Relaxed structures: Au2SnBi

The Sn and Bi atoms of Au2SnBi were arranged in different patterns on the sites that they share. All patterns used one cell of 16 atoms with 8 of these sites, and the atoms and the lattice relaxed.

Au2SnBi (P3m1), relaxed in BEEF-vdW (VASP):
{"group": "P3m1", "cell": {"a": 4.585, "c": 23.067}, "sites": [["Au", "1a", 0, 0, 0.003], ["Au", "1a", 0, 0, 0.1251], ["Au", "1a", 0, 0, 0.2532], ["Au", "1a", 0, 0, 0.3759], ["Au", "1a", 0, 0, 0.4983], ["Au", "1a", 0, 0, 0.6207], ["Au", "1a", 0, 0, 0.7483], ["Au", "1a", 0, 0, 0.8755], ["Bi", "1b", "1/3", "2/3", 0.8121], ["Bi", "1c", "2/3", "1/3", 0.1898], ["Bi", "1c", "2/3", "1/3", 0.6852], ["Bi", "1c", "2/3", "1/3", 0.938], ["Sn", "1b", "1/3", "2/3", 0.0634], ["Sn", "1b", "1/3", "2/3", 0.3144], ["Sn", "1b", "1/3", "2/3", 0.5601], ["Sn", "1c", "2/3", "1/3", 0.4371]]}

Au2SnBi (P-6m2), P-6m2 order with 100% unlike pairs, relaxed in r2SCAN (VASP):
{"group": "P-6m2", "cell": {"a": 4.484, "c": 5.636}, "sites": [["Au", "2i", "2/3", "1/3", 0.2445], ["Bi", "1d", "1/3", "2/3", 0.5], ["Sn", "1a", 0, 0, 0]]}

Au2SnBi (P-6m2), P-6m2 order with 100% unlike pairs, relaxed in PBEsol (VASP):
{"group": "P-6m2", "cell": {"a": 4.458, "c": 5.562}, "sites": [["Au", "2i", "2/3", "1/3", 0.2549], ["Bi", "1c", "1/3", "2/3", 0], ["Sn", "1b", 0, 0, 0.5]]}

Au2SnBi (P-6m2), P-6m2 order with 100% unlike pairs, relaxed in BEEF-vdW (VASP):
{"group": "P-6m2", "cell": {"a": 4.584, "c": 5.779}, "sites": [["Au", "2i", "2/3", "1/3", 0.2448], ["Bi", "1d", "1/3", "2/3", 0.5], ["Sn", "1a", 0, 0, 0]]}

Au2SnBi (P-6m2), P-6m2 order with 50% unlike pairs, relaxed in r2SCAN (VASP):
{"group": "P-6m2", "cell": {"a": 4.478, "c": 22.538}, "sites": [["Au", "2i", "2/3", "1/3", 0.061], ["Au", "2i", "2/3", "1/3", 0.1888], ["Au", "2i", "2/3", "1/3", 0.3168], ["Au", "2i", "2/3", "1/3", 0.439], ["Bi", "2g", 0, 0, 0.2531], ["Bi", "2h", "1/3", "2/3", 0.1252], ["Sn", "1a", 0, 0, 0], ["Sn", "1b", 0, 0, 0.5], ["Sn", "2h", "1/3", "2/3", 0.3776]]}

Au2SnBi (P-6m2), P-6m2 order with 50% unlike pairs, relaxed in PBEsol (VASP):
{"group": "P-6m2", "cell": {"a": 4.455, "c": 22.236}, "sites": [["Au", "2i", "2/3", "1/3", 0.0612], ["Au", "2i", "2/3", "1/3", 0.1886], ["Au", "2i", "2/3", "1/3", 0.3164], ["Au", "2i", "2/3", "1/3", 0.4388], ["Bi", "2g", 0, 0, 0.2526], ["Bi", "2h", "1/3", "2/3", 0.1252], ["Sn", "1a", 0, 0, 0], ["Sn", "1b", 0, 0, 0.5], ["Sn", "2h", "1/3", "2/3", 0.3772]]}

Au2SnBi (P-6m2), P-6m2 order with 50% unlike pairs, relaxed in BEEF-vdW (VASP):
{"group": "P-6m2", "cell": {"a": 4.583, "c": 23.071}, "sites": [["Au", "2i", "2/3", "1/3", 0.0611], ["Au", "2i", "2/3", "1/3", 0.1885], ["Au", "2i", "2/3", "1/3", 0.3163], ["Au", "2i", "2/3", "1/3", 0.4388], ["Bi", "2g", 0, 0, 0.2521], ["Bi", "2h", "1/3", "2/3", 0.1255], ["Sn", "1a", 0, 0, 0], ["Sn", "1b", 0, 0, 0.5], ["Sn", "2h", "1/3", "2/3", 0.3766]]}

Au2SnBi (P-3m1), relaxed in r2SCAN (VASP):
{"group": "P-3m1", "cell": {"a": 4.487, "c": 11.237}, "sites": [["Au", "1a", 0, 0, 0], ["Au", "1b", 0, 0, 0.5], ["Au", "2c", 0, 0, 0.2441], ["Bi", "2d", "1/3", "2/3", 0.6275], ["Sn", "2d", "1/3", "2/3", 0.1251]]}

Au2SnBi (P-3m1), relaxed in PBEsol (VASP):
{"group": "P-3m1", "cell": {"a": 4.462, "c": 11.094}, "sites": [["Au", "1a", 0, 0, 0], ["Au", "1b", 0, 0, 0.5], ["Au", "2c", 0, 0, 0.2553], ["Bi", "2d", "1/3", "2/3", 0.8733], ["Sn", "2d", "1/3", "2/3", 0.3754]]}

Au2SnBi (P-3m1), relaxed in BEEF-vdW (VASP):
{"group": "P-3m1", "cell": {"a": 4.592, "c": 11.501}, "sites": [["Au", "1a", 0, 0, 0], ["Au", "1b", 0, 0, 0.5], ["Au", "2c", 0, 0, 0.2555], ["Bi", "2d", "1/3", "2/3", 0.1267], ["Sn", "2d", "1/3", "2/3", 0.6265]]}
